Relaxed structures: ZrCoAs

The Zr and As atoms of ZrCoAs were arranged in different patterns on the sites that they share. All patterns used one cell of 12 atoms with 8 of these sites, and the atoms and the lattice relaxed.

ZrCoAs (F-43m), relaxed in RPBE (our DFT code):
{"group": "F-43m", "cell": {"a": 5.878}, "sites": [["As", "4b", 0, 0, 0.5], ["Co", "4c", 0.25, 0.25, 0.25], ["Zr", "4a", 0, 0, 0]]}

ZrCoAs (P-42m), relaxed in RPBE (our DFT code):
{"group": "P-42m", "cell": {"a": 6.077, "c": 5.757}, "sites": [["As", "1c", 0, 0, 0.5], ["As", "1d", 0.5, 0.5, 0], ["As", "2e", 0, 0.5, 0], ["Co", "4n", 0.2542, 0.2542, 0.2439], ["Zr", "1a", 0, 0, 0], ["Zr", "1b", 0.5, 0.5, 0.5], ["Zr", "2f", 0, 0.5, 0.5]]}

ZrCoAs (P-42m), relaxed in r2SCAN (our DFT code):
{"group": "P-42m", "cell": {"a": 5.993, "c": 5.69}, "sites": [["As", "1c", 0, 0, 0.5], ["As", "1d", 0.5, 0.5, 0], ["As", "2e", 0, 0.5, 0], ["Co", "4n", 0.2554, 0.2554, 0.2422], ["Zr", "1a", 0, 0, 0], ["Zr", "1b", 0.5, 0.5, 0.5], ["Zr", "2f", 0, 0.5, 0.5]]}

ZrCoAs (P42/mmc), relaxed in PBE (VASP):
{"group": "P4_2/mmc", "cell": {"a": 4.045, "c": 6.383}, "sites": [["As", "2f", 0.5, 0.5, 0.25], ["Co", "2c", 0, 0.5, 0], ["Zr", "2e", 0, 0, 0.25]]}

ZrCoAs (P42/mmc), relaxed in RPBE (our DFT code):
{"group": "P4_2/mmc", "cell": {"a": 4.073, "c": 6.434}, "sites": [["As", "2f", 0.5, 0.5, 0.25], ["Co", "2c", 0, 0.5, 0], ["Zr", "2e", 0, 0, 0.25]]}

ZrCoAs (P42/mmc), relaxed in r2SCAN (our DFT code):
{"group": "P4_2/mmc", "cell": {"a": 4.024, "c": 6.335}, "sites": [["As", "2f", 0.5, 0.5, 0.25], ["Co", "2c", 0, 0.5, 0], ["Zr", "2e", 0, 0, 0.25]]}

ZrCoAs (P4/nmm), relaxed in PBE (VASP):
{"group": "P4/nmm", "origin": 2, "cell": {"a": 4.399, "c": 5.59}, "sites": [["As", "2b", 0.25, 0.75, 0.5], ["Co", "2c", 0.25, 0.25, 0.2647], ["Zr", "2a", 0.25, 0.75, 0]]}

ZrCoAs (P4/nmm), relaxed in RPBE (our DFT code):
{"group": "P4/nmm", "origin": 2, "cell": {"a": 4.436, "c": 5.621}, "sites": [["As", "2b", 0.25, 0.75, 0.5], ["Co", "2c", 0.25, 0.25, 0.2651], ["Zr", "2a", 0.25, 0.75, 0]]}

ZrCoAs (P4/nmm), relaxed in r2SCAN (our DFT code):
{"group": "P4/nmm", "origin": 2, "cell": {"a": 4.37, "c": 5.566}, "sites": [["As", "2b", 0.25, 0.75, 0.5], ["Co", "2c", 0.25, 0.25, 0.2685], ["Zr", "2a", 0.25, 0.75, 0]]}
